Magnetic moments of FeIr2NiC2 (P-62m)

The starting structure is that of TiCrIr2B2 (P-62m), with Ti replaced by Ni, Cr replaced by Fe, and B replaced by C.

VASP relaxed the atoms and the lattice in PBE, with PBE PAW potentials (C, Fe_pv, Ni_pv, Ir), a 520 eV cutoff, Gaussian smearing of 0.1 eV and 4×4×10 k-points along the computed cell's own vectors. The spins are collinear and spin–orbit coupling is left out, so no moment has an orbital part. An atom's moment is the part within a sphere round it, so the atoms' moments needn't add up to the cell's. In a test, such moments on V to Ni lay typically 0.2 to 0.4 μB from measured ordered moments. In a test, a search of spin orders like the one below ended with antiparallel spins for three in four known antiferromagnets, and with parallel ones for seven in eight ferromagnets.

Computing times, on virtual CPUs of a shared Intel Xeon server
Method | k-points | Work | Runs | Total CPU time
PBE (VASP) | 4×4×10 | 1 cell of 18 atoms, relaxed | 13 | 7 h
A total includes any relaxation, mostly from another method's geometry, and further runs for band edges, spin states, other properties or references, whose cells and meshes can differ.

A machine-learned potential finds that the relaxed structure, once disturbed, distorts and gains about 27 meV per atom or more. The atoms moved far, or the cell changed much in shape, as it relaxed. So its bonds may not be those of the starting structure. The PBE formation energy is against the pure elements, each relaxed by the same method, and has no fitted corrections. In a test on known compounds, such values lay typically 0.05 eV per atom from measured enthalpies, and over 0.18 in one case of ten.

Property | Method and value
Net spin moment of the 18-atom cell | PBE gives 8.74 μB
Formation energy | PBE gives 0.579 eV/atom
Volume | PBE gives 10.57 Å³ per atom

In PBE the state given has parallel spins, and no gap or one of under 0.1 eV. Its spins started with sizes of 3 μB on Fe and 1.5 μB on Ni. The crystal was first relaxed from a start with parallel spins, and two other patterns of signs were then tried at that geometry. The first state is the one given. The nearest other had antiparallel spins that don't cancel, with a net moment of 3.58 μB for this cell, and lay 74 meV per atom of Fe or Ni above it. An order that wasn't tried may lie lower. The relaxation kept the symmetry of the atoms and their starting spins. Any distortions of under 0.02 Å were then averaged out.

As the formation energy is positive, the crystal is unstable against its elements in this method.

The crystal is hexagonal (P-62m). Its 18-atom cell in POSCAR format:
FeIr2NiC2
1.0
8.5609 0 0
-4.2805 7.414 0
0 0 2.999
C Fe Ni Ir
6 3 3 6
Direct
0 0 0.5
0 0.182 0.5
0.182 0 0.5
0.818 0.818 0.5
0.6667 0.3333 0
0.3333 0.6667 0
0.8245 0 0
0.1755 0.1755 0
0 0.8245 0
0 0.5425 0
0.5425 0 0
0.4575 0.4575 0
0.8041 0.2585 0.5
0.4544 0.1959 0.5
0.7415 0.5456 0.5
0.1959 0.4544 0.5
0.5456 0.7415 0.5
0.2585 0.8041 0.5

Spin moments in μB, in the same order of atoms:
PBE: 0.03 −0.02 −0.02 −0.02 −0.01 −0.01 2.17 2.17 2.17 0.50 0.50 0.50 0.15 0.15 0.15 0.15 0.15 0.15